Relaxed structures from a DFT study of Bi on Cu's site in Cu2O (Pn-3m)

They can include metastable forms and reference structures, such as a clean host or a free molecule. Learned potentials proposed many of the starting structures, and made any amorphous part.

A periodic cell (BiCu79O40, charge -2), relaxed in r2SCAN:
120
Lattice="4.2466 8.4931 8.4931 8.4931 -4.2466 8.4931 4.2466 8.4931 -8.4931" pbc="T T T"
Cu 6.385 6.323 -4.154
Cu 6.312 10.6 -4.244
O 5.24 9.544 -3.176
O 5.287 5.327 -3.06
Cu 6.387 4.234 -2.074
Cu 6.311 8.537 -2.081
Cu 8.462 10.797 -2.117
Cu 4.239 6.416 -2.016
Cu 8.435 6.473 -2.018
O 3.153 3.209 -1.072
O 7.487 11.941 -1.068
O 7.371 7.539 -0.966
Cu 10.521 6.517 -0.097
Cu 2.216 2.092 0.05
Cu 6.461 2.169 0.01
Cu 4.208 4.254 0.009
Cu 8.483 4.311 -0.025
Cu 8.472 8.64 0.014
Cu 6.447 10.821 -0.043
Cu 8.624 12.923 0.032
Cu 6.322 6.431 0.064
O 9.488 5.431 1.039
O 5.394 9.713 0.985
O 9.558 9.721 1.033
O 1.254 0.974 1.13
O 5.425 1.137 1.127
O 5.261 5.317 1.074
O 9.741 13.815 1.232
Cu 10.543 8.469 1.95
Cu 4.26 2.138 2.144
Cu 8.541 2.238 2.061
Cu 6.369 4.273 2.112
Cu 10.529 4.311 2.137
Cu 12.812 6.271 2.058
Cu 8.417 6.467 2.1
Cu 6.365 8.621 2.105
Cu 8.509 10.773 2.113
Cu 2.274 -0.059 2.223
Cu 4.213 6.347 2.183
Cu 10.75 12.69 2.244
Cu 8.598 14.846 2.281
O 11.509 7.243 2.916
O 3.12 3.16 3.169
O 7.454 3.223 3.169
O 11.62 3.191 3.19
O 7.36 7.51 3.18
O 7.436 11.838 3.152
O 3.268 -1.167 3.29
O 11.802 11.585 3.255
Cu 12.533 8.297 4.002
Cu 10.536 6.267 4.128
Cu 8.475 0.024 4.226
Cu 6.343 2.206 4.226
Cu 4.196 4.234 4.206
Cu 8.531 4.254 4.248
Cu 6.335 6.393 4.22
Cu 4.293 8.55 4.249
Cu 6.371 10.743 4.174
Cu 4.236 0.038 4.281
Cu 10.583 2.149 4.273
Cu 12.665 4.231 4.273
Cu 8.417 8.533 4.277
Cu 10.642 10.582 4.267
Cu 8.497 12.84 4.272
Cu 12.748 12.757 4.318
O 13.565 9.321 5.081
O 5.314 5.261 5.224
O 5.377 9.662 5.242
O 9.515 1.075 5.31
O 5.218 1.214 5.292
O 9.525 9.567 5.312
O 9.575 5.295 5.352
O 13.713 13.904 5.397
Cu 14.768 12.517 6.073
Cu 14.724 8.409 6.234
Cu 12.643 10.482 6.225
Cu 6.33 0.138 6.286
Cu 6.428 8.53 6.316
O 15.48 10.834 6.341
Cu 10.596 0.033 6.365
Cu 8.487 2.168 6.377
Cu 6.419 4.327 6.353
Cu 10.638 4.262 6.438
Cu 8.596 6.435 6.41
Cu 12.739 6.414 6.398
Cu 10.591 8.526 6.4
Cu 8.465 10.633 6.37
Cu 8.196 -2.686 6.556
Cu 4.766 6.438 6.661
O 7.374 -1.013 7.227
O 7.505 3.307 7.437
O 11.769 11.655 7.384
O 7.579 7.542 7.455
O 11.699 7.501 7.462
O 11.686 3.237 7.55
Cu 14.703 10.42 7.959
Cu 8.424 -0.005 8.324
Bi 16.63 12.424 8.357
Cu 10.599 2.117 8.523
Cu 6.409 2.241 8.457
Cu 8.59 4.301 8.539
Cu 12.787 4.348 8.518
Cu 6.495 6.395 8.515
Cu 10.684 6.413 8.548
Cu 8.634 8.58 8.518
Cu 12.78 8.592 8.488
O 9.5 0.974 9.452
O 13.869 9.721 9.469
O 9.693 5.294 9.624
Cu 14.915 8.658 10.542
Cu 10.547 -0.054 10.571
Cu 8.556 2.037 10.622
Cu 12.797 6.427 10.613
Cu 10.69 4.196 10.704
Cu 8.589 6.313 10.686
Cu 10.682 8.506 10.662
O 11.678 7.39 11.717
O 11.698 3.133 11.805
Cu 10.522 1.979 12.7
Cu 10.589 6.387 12.814

A periodic cell (BiCu79O40, charge -1, atomic moments summing to 0.9 μB), relaxed in r2SCAN:
120
Lattice="4.2466 8.4931 8.4931 8.4931 -4.2466 8.4931 4.2466 8.4931 -8.4931" pbc="T T T"
Cu 6.386 6.329 -4.283
Cu 6.473 10.763 -4.189
O 5.301 9.611 -3.304
O 5.268 5.358 -3.196
Cu 6.268 4.221 -2.151
Cu 8.415 6.39 -2.152
Cu 6.309 8.542 -2.206
Cu 2.067 4.11 -2.055
Cu 4.173 6.348 -2.098
Cu 8.443 10.634 -2.133
Cu 6.426 12.756 -2.09
O 7.3 7.435 -1.125
O 3.095 3.038 -0.977
O 7.484 11.716 -0.992
Cu 6.259 6.361 -0.052
Cu 4.166 4.182 0.01
Cu 8.292 4.178 -0.035
Cu 10.414 6.374 -0.006
Cu 8.393 8.446 -0.042
Cu 10.568 10.525 0.009
Cu 6.378 10.616 -0.026
Cu 8.556 12.756 0.078
Bi 0.344 0.194 0.263
Cu 2.258 2.334 0.52
O 9.336 5.222 1.033
O 5.234 5.286 1.035
O 5.282 9.534 0.975
O 9.471 9.474 1.039
O 5.234 1.072 1.148
O 9.614 13.826 1.129
Cu 12.169 6.257 1.852
O 1.478 1.807 2.093
Cu 8.482 2.141 2.14
Cu 6.338 4.254 2.095
Cu 10.514 4.252 2.149
Cu 8.349 6.342 2.079
Cu 4.22 6.369 2.127
Cu 6.343 8.523 2.083
Cu 10.572 8.468 2.124
Cu 8.479 10.593 2.107
Cu 6.39 12.743 2.141
Cu 10.637 12.691 2.141
Cu 8.508 14.915 2.159
Cu 4.337 2.255 2.269
Cu 2.248 4.348 2.267
Cu 2.321 0.234 2.461
O 3.271 -1.2 3.13
O 7.413 3.215 3.178
O 11.592 3.15 3.229
O 7.42 7.501 3.163
O 11.682 7.517 3.229
O 11.71 11.597 3.154
O 7.452 11.669 3.186
O 3.397 3.408 3.39
Cu 4.274 -0.088 4.218
Cu 8.477 -0.08 4.242
Cu 6.347 2.151 4.231
Cu 8.544 4.219 4.213
Cu 12.679 4.236 4.248
Cu 10.659 6.374 4.226
Cu 8.501 8.527 4.248
Cu 10.628 10.591 4.25
Cu 12.729 12.694 4.22
Cu 8.485 12.763 4.237
Cu 10.61 2.037 4.295
Cu 6.441 6.499 4.349
Cu 4.294 8.538 4.282
Cu 12.802 8.524 4.261
Cu 6.393 10.62 4.264
Cu 4.452 4.438 4.442
O 5.234 1.101 5.25
O 9.561 0.934 5.326
O 9.647 5.242 5.258
O 9.562 9.563 5.339
O 13.859 9.577 5.341
O 13.724 13.832 5.265
O 5.351 9.58 5.36
O 5.479 5.485 5.536
Cu 6.281 0.016 6.289
Cu 8.615 6.319 6.328
Cu 12.78 6.396 6.312
Cu 14.736 12.739 6.333
Cu 8.421 -2.134 6.362
Cu 8.48 1.989 6.368
Cu 10.623 4.154 6.369
Cu 4.166 6.414 6.42
Cu 6.47 8.476 6.363
Cu 10.634 8.482 6.378
Cu 8.445 10.537 6.434
Cu 12.704 10.589 6.353
Cu 6.455 4.258 6.488
O 7.265 -1.089 7.354
O 7.436 3.041 7.449
O 7.56 7.363 7.397
O 11.728 7.424 7.415
O 11.537 11.586 7.365
O 15.775 11.707 7.419
O 11.579 3.078 7.512
Cu 10.664 6.32 8.428
Cu 8.361 -0.133 8.504
Cu 10.528 1.97 8.542
Cu 8.519 4.119 8.472
Cu 12.689 4.171 8.49
Cu 6.528 6.264 8.499
Cu 8.539 8.448 8.517
Cu 12.752 8.478 8.514
Cu 10.509 10.57 8.501
Cu 14.758 10.617 8.475
O 9.62 5.21 9.457
O 9.504 0.849 9.584
O 13.783 9.542 9.6
Cu 8.555 6.263 10.52
Cu 8.492 1.988 10.607
Cu 10.671 4.214 10.583
Cu 12.729 6.339 10.554
Cu 10.598 8.486 10.619
O 11.674 7.39 11.63
O 11.728 3.232 11.714
Cu 10.576 6.372 12.704
Cu 10.66 2.158 12.767

A periodic cell (BiCu79O40, charge +1, atomic moments summing to 0.9 μB), relaxed in r2SCAN:
120
Lattice="4.2466 8.4931 8.4931 8.4931 -4.2466 8.4931 4.2466 8.4931 -8.4931" pbc="T T T"
Cu 6.389 6.368 -4.236
Cu 4.277 8.477 -4.206
Cu 6.42 10.656 -4.203
O 5.3 5.328 -3.196
O 5.356 9.552 -3.182
Cu 6.341 12.675 -2.156
Cu 6.357 4.254 -2.143
Cu 4.246 6.378 -2.122
Cu 8.462 6.368 -2.12
Cu 6.389 8.487 -2.102
Cu 8.515 10.595 -2.127
O 3.239 3.251 -1.147
O 7.443 11.657 -1.084
O 7.415 7.403 -1.033
Bi 0.004 0.002 0.001
Cu 6.374 2.149 0
Cu 8.445 4.246 0.001
Cu 4.264 4.294 -0.035
Cu 10.607 6.338 0.016
Cu 6.341 6.363 0.029
Cu 8.475 8.482 -0.004
Cu 6.383 10.608 -0.016
Cu 8.503 12.712 -0.021
Cu 2.314 2.332 0.132
O 5.297 9.583 1.047
O 9.524 9.572 1.026
O 9.536 13.836 1.004
O 5.328 1.097 1.08
O 5.275 5.323 1.096
O 9.522 5.286 1.068
O 1.342 1.352 1.324
Cu 6.365 4.273 2.133
Cu 4.2 6.388 2.132
Cu 8.463 6.378 2.098
Cu 6.35 8.519 2.103
Cu 10.551 8.517 2.113
Cu 8.479 10.621 2.106
Cu 10.584 12.782 2.088
Cu 8.508 14.889 2.11
Cu 8.482 2.135 2.161
Cu 4.3 2.185 2.152
Cu 10.591 4.239 2.164
Cu 6.368 12.711 2.173
Cu 2.327 0.173 2.309
Cu 12.872 6.558 2.296
O 7.422 7.467 3.15
O 3.26 -1.09 3.243
O 3.212 3.233 3.208
O 7.433 3.221 3.192
O 11.706 3.19 3.21
O 11.568 7.46 3.202
O 7.45 11.662 3.209
O 11.614 11.699 3.155
Cu 4.328 4.244 4.242
Cu 8.521 4.245 4.25
Cu 6.42 6.384 4.23
Cu 8.467 8.499 4.243
Cu 6.342 10.617 4.24
Cu 10.588 10.619 4.232
Cu 8.497 12.754 4.241
Cu 12.675 12.767 4.204
Cu 4.317 -0.017 4.298
Cu 8.48 -0.005 4.251
Cu 6.396 2.143 4.262
Cu 10.64 2.121 4.255
Cu 10.567 6.358 4.263
Cu 12.658 8.498 4.253
O 5.377 1.057 5.341
O 9.533 1.077 5.287
O 5.423 5.28 5.29
O 9.564 5.276 5.344
O 5.28 9.545 5.285
O 9.553 9.532 5.294
O 13.77 9.511 5.29
O 13.737 13.838 5.256
Cu 4.119 6.183 6.193
Cu 14.667 12.569 6.185
Cu 10.62 0.033 6.323
Cu 6.398 8.501 6.334
Cu 8.506 10.614 6.331
Cu 12.688 10.574 6.339
Cu 8.479 -2.148 6.38
Cu 6.403 -0.035 6.404
Cu 8.508 2.122 6.39
Cu 6.44 4.225 6.382
Cu 10.636 4.226 6.393
Cu 8.525 6.368 6.395
Cu 12.781 6.366 6.36
Cu 10.624 8.488 6.356
O 15.651 11.388 7.169
O 11.712 7.438 7.396
O 7.477 7.466 7.43
O 11.665 11.679 7.401
O 7.455 -1.089 7.484
O 7.466 3.174 7.472
O 11.689 3.171 7.458
Cu 14.676 10.412 8.363
Cu 8.485 0.033 8.516
Cu 6.372 2.131 8.5
Cu 10.604 2.139 8.517
Cu 8.513 4.267 8.499
Cu 12.74 4.26 8.493
Cu 6.391 6.411 8.48
Cu 10.649 6.393 8.461
Cu 8.555 8.524 8.479
Cu 12.723 8.463 8.529
O 9.575 5.351 9.521
O 9.541 1.089 9.581
O 13.752 9.498 9.645
Cu 8.473 2.155 10.626
Cu 10.594 4.264 10.593
Cu 8.527 6.377 10.616
Cu 12.733 6.38 10.616
Cu 10.628 8.518 10.627
Cu 10.641 0.07 10.654
O 11.619 3.195 11.676
O 11.672 7.434 11.681
Cu 10.561 2.089 12.7
Cu 12.705 4.263 12.7
Cu 10.595 6.385 12.725

A periodic cell (BiCu35O18, charge -2), relaxed in r2SCAN:
54
Lattice="0 -4.2466 -8.4931 -8.4931 0 4.2466 -4.2466 8.4931 0" pbc="T T T"
O -3.349 0.931 -7.571
O -3.112 -2.95 -7.161
Cu -2.254 -0.038 -6.474
Cu -4.282 2.056 -6.382
Cu -6.074 4.402 -6.316
Cu -4.428 -2.103 -6.219
O -1.184 -1.015 -5.354
O -9.521 3.077 -5.375
O -5.607 -1.144 -5.185
O -5.406 2.999 -5.198
Cu -8.666 -0.055 -4.352
Cu -2.214 -2.109 -4.285
Cu -4.426 -0.039 -4.254
Cu -10.652 2.001 -4.325
Cu -2.135 2.089 -4.327
Cu -4.282 4.171 -4.302
Cu -6.509 1.949 -4.197
Cu -8.586 4.196 -4.242
Bi -8.3 -3.836 -4.04
Cu -6.19 -2.033 -3.657
O -3.224 1.008 -3.299
O -7.575 0.853 -3.164
O -7.553 5.342 -3.223
Cu -10.802 3.731 -2.431
Cu -2.125 -0.081 -2.287
Cu -4.234 6.373 -2.309
Cu -4.294 2.08 -2.248
Cu -6.494 4.237 -2.222
Cu -4.096 -1.923 -2.071
Cu -8.562 2.03 -2.147
Cu -6.293 0.082 -2.041
O -10.838 5.732 -2.013
Cu -8.305 -2.067 -1.818
O -5.435 3.113 -1.234
O -5.281 7.389 -1.209
O -9.531 3.171 -1.082
O -5.033 -0.767 -0.948
Cu -6.345 6.331 -0.168
Cu -8.581 0.041 -0.051
Cu -6.437 2.075 -0.093
Cu -4.363 4.114 -0.142
Cu -8.476 4.255 -0.064
Cu -2.253 2.288 -0.003
Cu -10.427 6.539 -0.034
Cu -4.102 0.259 0.219
O -11.678 5.4 0.799
O -7.444 1.027 1.018
O -7.366 5.305 0.958
Cu -10.73 4.333 1.933
Cu -6.323 -0.09 2.008
Cu -8.633 2.091 1.978
Cu -8.459 6.327 2.024
Cu -6.52 4.194 2.151
O -9.737 3.22 2.977

A periodic cell (BiCu35O18, charge -1, atomic moments summing to 0.9 μB), relaxed in r2SCAN:
54
Lattice="0 -4.2466 -8.4931 -8.4931 0 4.2466 -4.2466 8.4931 0" pbc="T T T"
O -3.12 1.035 -7.399
Cu -4.19 -2.121 -6.387
Cu -2.119 -0.063 -6.366
Cu -4.197 2.181 -6.385
Cu -6.319 4.222 -6.325
O -5.209 -0.989 -5.389
O -9.576 3.224 -5.355
O -1.124 -1.085 -5.232
O -5.298 3.146 -5.23
Cu -8.56 0.012 -4.284
Cu -4.23 0.102 -4.295
Cu -10.621 2.111 -4.297
Cu -8.494 4.217 -4.285
Bi -8.491 -4.245 -4.246
Cu -2.172 -2.203 -4.239
Cu -6.384 2.115 -4.201
Cu -2.123 2.122 -4.247
Cu -4.207 4.234 -4.246
Cu -6.134 -1.916 -4.133
O -7.456 1.01 -3.218
O -3.224 1.144 -3.18
O -7.475 5.234 -3.176
O -7.091 -2.849 -2.912
Cu -2.314 -0.146 -2.273
Cu -4.364 6.218 -2.286
Cu -6.346 0.057 -2.111
Cu -8.467 2.071 -2.133
Cu -4.269 2.178 -2.114
Cu -6.386 4.19 -2.137
Cu -8.488 6.367 -2.128
Cu -8.363 -1.966 -1.967
Cu -10.42 4.39 -1.975
O -5.636 7.097 -1.338
O -5.251 -0.989 -1.08
O -9.513 3.102 -1.064
O -5.278 3.239 -1.028
Cu -6.599 6.163 -0.124
Cu -8.523 0.014 -0.004
Cu -4.236 0.03 0.034
Cu -6.352 2.135 -0.046
Cu -8.506 4.145 0.047
Cu -4.173 4.236 0.037
Cu -10.554 6.451 -0.016
Cu -2.111 2.138 0.053
O -7.435 1.101 0.983
O -11.603 5.334 0.98
O -3.158 1.022 1.107
O -7.525 5.24 1.136
Cu -6.413 0.027 2.079
Cu -8.536 2.065 2.137
Cu -6.37 4.246 2.122
Cu -10.613 4.312 2.12
Cu -8.542 6.371 2.136
O -9.613 3.212 3.152

A periodic cell (BiCu35O18, charge +2), relaxed in HSE06:
54
Lattice="0 -4.2466 -8.4931 -8.4931 0 4.2466 -4.2466 8.4931 0" pbc="T T T"
O -3.194 1.119 -7.502
Cu -4.192 -2.12 -6.41
Cu -2.176 0.054 -6.399
Cu -4.223 2.156 -6.405
Cu -6.316 4.254 -6.375
O -5.249 -1.03 -5.395
O -1.171 -1.017 -5.306
O -5.241 3.221 -5.331
O -9.538 3.25 -5.288
Cu -4.252 0.07 -4.321
Cu -10.601 2.178 -4.266
Cu -6.318 2.159 -4.28
Bi -8.455 -4.227 -4.235
Cu -2.168 -2.123 -4.239
Cu -8.471 0.031 -4.239
Cu -2.127 2.114 -4.238
Cu -4.173 4.242 -4.23
Cu -8.441 4.264 -4.223
Cu -6.186 -1.961 -4.136
O -7.388 1.103 -3.229
O -3.251 1.122 -3.205
O -7.409 5.3 -3.134
O -7.162 -2.919 -2.92
Cu -2.282 -0.1 -2.257
Cu -4.335 6.218 -2.252
Cu -4.24 -2.106 -2.101
Cu -6.357 0.058 -2.126
Cu -8.441 2.102 -2.126
Cu -4.291 2.142 -2.107
Cu -6.365 4.208 -2.09
Cu -8.387 -1.945 -1.972
Cu -10.432 4.363 -1.958
O -5.523 7.215 -1.282
O -5.312 -1.018 -1.064
O -9.495 3.104 -1.026
O -5.333 3.15 -1.002
Cu -6.524 6.242 -0.098
Cu -8.56 0.005 -0.003
Cu -4.256 0.012 0.009
Cu -6.405 2.09 0.045
Cu -2.088 2.096 0.024
Cu -4.242 4.235 -0.014
Cu -10.564 6.391 0.019
Cu -8.486 4.173 0.067
O -7.476 1.016 1.095
O -3.142 1.027 1.058
O -11.572 5.276 1.067
O -7.492 5.293 1.122
Cu -6.378 0.008 2.141
Cu -10.553 4.21 2.149
Cu -6.372 4.255 2.111
Cu -8.488 2.101 2.155
Cu -8.516 6.39 2.161
O -9.514 3.153 3.238

A periodic cell (BiCu35O18, charge +1, net moment 1 μB), relaxed in HSE06:
54
Lattice="0 -4.2466 -8.4931 -8.4931 0 4.2466 -4.2466 8.4931 0" pbc="T T T"
O -3.178 1.091 -7.482
Cu -4.216 -2.134 -6.383
Cu -6.354 0 -6.369
Cu -2.164 0.025 -6.39
Cu -4.208 2.15 -6.407
Cu -6.331 4.239 -6.36
O -5.245 -1.03 -5.363
O -1.167 -1.035 -5.287
O -9.528 3.23 -5.331
O -5.224 3.208 -5.322
Cu -4.247 0.086 -4.309
Cu -10.586 2.143 -4.285
Cu -6.316 2.156 -4.282
Cu -8.45 4.24 -4.258
Cu -2.168 -2.157 -4.242
Cu -8.495 0.035 -4.244
Cu -4.16 4.245 -4.24
Cu -6.196 -1.978 -4.128
O -7.392 1.096 -3.242
O -3.24 1.149 -3.209
O -7.426 5.266 -3.152
O -7.184 -2.934 -2.93
Cu -2.293 -0.105 -2.275
Cu -4.331 6.207 -2.284
Cu -4.238 -2.119 -2.123
Cu -6.361 0.053 -2.139
Cu -8.437 2.108 -2.144
Cu -4.282 2.155 -2.1
Cu -6.36 4.202 -2.106
Cu -8.391 -1.954 -1.97
Cu -10.428 4.366 -1.978
O -5.546 7.184 -1.331
O -5.296 -1.011 -1.093
O -9.477 3.119 -1.039
O -5.33 3.162 -1
Cu -6.521 6.23 -0.122
Cu -8.56 0.008 -0.007
Cu -4.268 0.014 0.01
Cu -10.606 2.132 -0.003
Cu -6.402 2.1 0.039
Cu -2.128 2.108 0.033
Cu -4.221 4.218 -0.001
Cu -10.554 6.41 -0.006
Cu -8.467 4.173 0.067
O -11.551 5.286 1.041
O -7.492 1.041 1.074
O -3.185 1.022 1.081
O -7.46 5.281 1.122
Cu -6.384 0.006 2.107
Cu -10.551 4.229 2.145
Cu -8.49 6.385 2.14
Cu -8.504 2.102 2.16
O -9.534 3.162 3.234
Bi -8.488 -0.003 4.24

A periodic cell (BiCu35O18, net moment 2 μB), relaxed in HSE06:
54
Lattice="0 -4.2466 -8.4931 -8.4931 0 4.2466 -4.2466 8.4931 0" pbc="T T T"
O -3.166 1.043 -7.441
Cu -4.216 -2.122 -6.393
Cu -2.137 -0.008 -6.367
Cu -4.229 2.127 -6.387
Cu -6.342 4.233 -6.357
O -5.237 -1.013 -5.375
O -1.132 -1.04 -5.25
O -9.567 3.2 -5.33
O -5.29 3.165 -5.286
Cu -4.24 0.079 -4.297
Cu -10.623 2.125 -4.267
Cu -8.487 4.22 -4.276
Cu -4.21 4.224 -4.255
Bi -8.489 -4.244 -4.246
Cu -2.17 -2.167 -4.249
Cu -8.515 0.022 -4.248
Cu -6.362 2.122 -4.245
Cu -6.179 -1.953 -4.133
O -7.413 1.047 -3.208
O -3.234 1.137 -3.193
O -7.461 5.259 -3.188
O -7.147 -2.894 -2.917
Cu -2.297 -0.122 -2.267
Cu -4.351 6.206 -2.288
Cu -6.344 0.04 -2.11
Cu -8.456 2.085 -2.136
Cu -4.277 2.162 -2.11
Cu -6.386 4.207 -2.14
Cu -8.488 6.368 -2.126
Cu -8.377 -1.957 -1.961
Cu -10.434 4.368 -1.983
O -5.58 7.143 -1.332
O -5.268 -1.015 -1.065
O -9.502 3.107 -1.053
O -5.319 3.203 -1.038
Cu -6.551 6.201 -0.118
Cu -8.523 0.024 0.007
Cu -4.246 0.024 0.025
Cu -10.615 2.122 0
Cu -6.371 2.127 -0.003
Cu -2.111 2.124 0.019
Cu -8.495 4.169 0.048
Cu -4.217 4.227 0.002
Cu -10.561 6.413 -0.004
O -7.444 1.084 1.037
O -11.598 5.287 1
O -3.168 1.047 1.079
O -7.497 5.263 1.122
Cu -6.393 0.015 2.107
Cu -8.504 2.122 2.139
Cu -6.368 4.248 2.121
Cu -10.595 4.256 2.119
Cu -8.518 6.371 2.142
O -9.566 3.206 3.195

A periodic cell (BiCu35O18, charge -1, net moment 1 μB), relaxed in HSE06:
54
Lattice="0 -4.2466 -8.4931 -8.4931 0 4.2466 -4.2466 8.4931 0" pbc="T T T"
O -3.198 1.034 -7.47
Cu -2.168 0.004 -6.363
Cu -4.26 2.123 -6.413
Cu -4.329 -2.085 -6.311
Cu -6.363 4.255 -6.314
O -5.412 -1.041 -5.289
O -9.452 3.097 -5.343
O -5.365 3.066 -5.27
O -1.127 -0.989 -5.241
Cu -8.568 -0.093 -4.342
Cu -4.297 0.018 -4.273
Cu -10.57 2.057 -4.29
Cu -2.119 2.053 -4.273
Cu -8.466 4.194 -4.261
Cu -4.313 4.225 -4.305
Cu -2.177 -2.099 -4.236
Cu -6.407 1.98 -4.236
Bi -8.211 -4.026 -4.01
Cu -6.207 -1.936 -3.901
O -7.435 0.844 -3.228
O -3.236 1.077 -3.208
O -7.465 5.299 -3.193
O -6.919 -2.577 -2.348
Cu -8.921 -2.189 -2.303
Cu -2.179 -0.003 -2.166
Cu -8.445 1.943 -2.182
Cu -6.395 4.232 -2.163
Cu -4.298 6.391 -2.234
Cu -4.155 -2.064 -2.069
Cu -4.267 2.141 -2.132
Cu -6.289 0.007 -2.042
Cu -10.373 4.357 -1.874
O -9.454 2.989 -1.082
O -5.339 3.195 -1.087
O -5.348 7.424 -1.146
O -5.128 -0.943 -0.964
Cu -6.381 6.348 -0.098
Cu -8.463 0.002 0.02
Cu -6.348 2.105 -0.004
Cu -2.144 2.193 -0.034
Cu -8.436 4.123 -0.049
Cu -4.254 4.237 -0.042
Cu -10.572 6.468 -0.047
Cu -4.147 0.12 0.11
O -11.745 5.386 0.895
O -7.413 5.265 0.956
O -7.38 1.043 1.076
O -3.175 1.191 1.182
Cu -10.697 4.324 1.955
Cu -8.426 6.323 2.048
Cu -6.292 -0.042 2.117
Cu -8.513 2.095 2.086
Cu -6.416 4.231 2.081
O -9.661 3.231 2.986

A periodic cell (BiCu35O18, charge -2), relaxed in HSE06:
54
Lattice="0 -4.2466 -8.4931 -8.4931 0 4.2466 -4.2466 8.4931 0" pbc="T T T"
O -2.99 1.057 -7.171
Cu -6.379 4.319 -6.355
Cu -4.248 -2.036 -6.304
Cu -6.27 0.047 -6.311
Cu -1.98 -0.072 -6.164
Cu -4.165 2.141 -6.221
O -9.582 3.108 -5.502
O -5.366 3.184 -5.251
O -5.309 -1.031 -5.197
O -0.951 -1.147 -5.103
Cu -8.611 4.136 -4.395
Cu -4.264 4.259 -4.258
Cu -2.16 -2.233 -4.186
Cu -8.466 0.051 -4.231
Cu -4.284 0.085 -4.158
Cu -10.608 2.129 -4.228
Cu -6.398 2.139 -4.167
Cu -6.344 -2.112 -4.145
O -7.631 5.162 -3.292
O -7.344 -3.184 -3.06
O -7.42 1.044 -3.102
O -3.275 1.225 -3.123
Cu -2.265 -0.111 -2.341
Cu -6.424 4.263 -2.202
Cu -8.545 6.324 -2.173
Cu -6.303 0.036 -2.055
Cu -8.467 2.127 -2.055
Cu -8.405 -2.14 -1.994
Cu -4.238 2.337 -2.048
Cu -10.525 4.253 -2.019
O -5.816 6.724 -1.984
Cu -3.797 6.492 -1.95
O -5.171 -0.99 -1.043
O -9.48 3.186 -0.952
O -5.205 3.497 -1.026
Cu -6.487 6.201 -0.362
Bi -4.515 8.218 -0.161
Cu -4.159 0.128 0.017
Cu -2.072 2.295 -0.006
Cu -6.258 2.359 -0.049
Cu -10.505 6.415 -0.033
Cu -8.382 0.064 0.055
Cu -10.596 2.182 0.097
Cu -8.392 4.265 0.064
Cu -4.09 4.419 0.124
O -7.326 1.284 0.938
O -11.606 5.321 0.935
O -3.165 1.244 1.086
O -7.266 5.331 1.063
Cu -6.355 0.084 1.991
Cu -8.377 6.389 2.044
Cu -10.549 4.345 2.061
Cu -8.694 1.687 2.33
O -9.488 3.327 3.123

A periodic cell (BiCu35O18, charge +2), relaxed in DD-RSH-CAM:
54
Lattice="0 -4.2466 -8.4931 -8.4931 0 4.2466 -4.2466 8.4931 0" pbc="T T T"
O -3.194 1.124 -7.497
Cu -4.193 -2.119 -6.41
Cu -2.169 0.053 -6.396
Cu -4.223 2.159 -6.412
Cu -6.316 4.252 -6.381
O -5.247 -1.028 -5.393
O -1.161 -1.015 -5.299
O -9.55 3.243 -5.29
O -5.246 3.217 -5.346
Cu -4.25 0.069 -4.317
Cu -10.605 2.175 -4.265
Cu -6.321 2.157 -4.28
Bi -8.457 -4.228 -4.235
Cu -2.167 -2.123 -4.241
Cu -8.467 0.022 -4.239
Cu -2.126 2.115 -4.238
Cu -4.175 4.237 -4.242
Cu -8.452 4.262 -4.224
Cu -6.189 -1.962 -4.138
O -7.389 1.098 -3.224
O -3.249 1.124 -3.206
O -7.414 5.3 -3.142
O -7.173 -2.93 -2.931
Cu -2.281 -0.096 -2.255
Cu -4.333 6.221 -2.252
Cu -4.24 -2.107 -2.102
Cu -6.351 0.058 -2.122
Cu -8.442 2.1 -2.124
Cu -4.288 2.145 -2.11
Cu -6.371 4.207 -2.096
Cu -8.387 -1.949 -1.971
Cu -10.434 4.359 -1.962
O -5.516 7.223 -1.274
O -5.308 -1.019 -1.059
O -9.495 3.105 -1.026
O -5.332 3.156 -1.008
Cu -6.523 6.24 -0.097
Cu -8.556 0.012 0.009
Cu -4.248 0.014 0.009
Cu -6.399 2.092 0.044
Cu -2.087 2.098 0.023
Cu -4.247 4.242 -0.011
Cu -10.564 6.391 0.021
Cu -8.487 4.176 0.065
O -7.47 1.024 1.111
O -3.133 1.032 1.059
O -11.58 5.274 1.061
O -7.492 5.29 1.122
Cu -6.379 0.009 2.147
Cu -10.558 4.21 2.148
Cu -6.37 4.255 2.112
Cu -8.487 2.099 2.164
Cu -8.515 6.387 2.162
O -9.515 3.146 3.236

A periodic cell (BiCu35O18, charge +1, net moment 1 μB), relaxed in DD-RSH-CAM:
54
Lattice="0 -4.2466 -8.4931 -8.4931 0 4.2466 -4.2466 8.4931 0" pbc="T T T"
O -3.164 1.077 -7.46
Cu -4.206 -2.127 -6.383
Cu -6.355 0.002 -6.368
Cu -2.151 0.009 -6.37
Cu -4.214 2.134 -6.396
Cu -6.305 4.236 -6.379
O -5.241 -1.022 -5.37
O -1.148 -1.037 -5.268
O -9.554 3.215 -5.328
O -5.255 3.177 -5.318
Bi -8.481 -4.245 -4.251
Cu -4.238 0.075 -4.307
Cu -6.335 2.126 -4.267
Cu -10.636 2.168 -4.271
Cu -8.482 4.242 -4.262
Cu -4.169 4.233 -4.263
Cu -2.177 -2.155 -4.25
Cu -8.482 0.019 -4.247
Cu -6.194 -1.962 -4.132
O -7.404 1.076 -3.216
O -3.239 1.147 -3.216
O -7.441 5.263 -3.177
O -7.15 -2.906 -2.906
Cu -2.294 -0.102 -2.28
Cu -4.332 6.213 -2.292
Cu -4.237 -2.12 -2.124
Cu -6.343 0.041 -2.134
Cu -8.438 2.101 -2.128
Cu -4.281 2.158 -2.117
Cu -6.377 4.213 -2.112
Cu -8.387 -1.961 -1.959
Cu -10.427 4.36 -1.971
O -5.575 7.158 -1.35
O -5.279 -1.01 -1.071
O -9.479 3.115 -1.032
O -5.316 3.181 -1.027
Cu -6.525 6.215 -0.118
Cu -8.548 0.02 0.016
Cu -4.238 0.011 0.013
Cu -10.605 2.131 -0.001
Cu -6.384 2.128 0.021
Cu -2.078 2.084 0.022
Cu -4.234 4.236 0.003
Cu -10.541 6.407 0.003
Cu -8.478 4.182 0.062
O -11.569 5.288 1.021
O -3.161 1.036 1.077
O -7.463 1.075 1.071
O -7.468 5.273 1.126
Cu -6.41 0.014 2.126
Cu -8.502 2.119 2.15
Cu -10.564 4.244 2.124
Cu -8.506 6.378 2.136
O -9.55 3.177 3.214
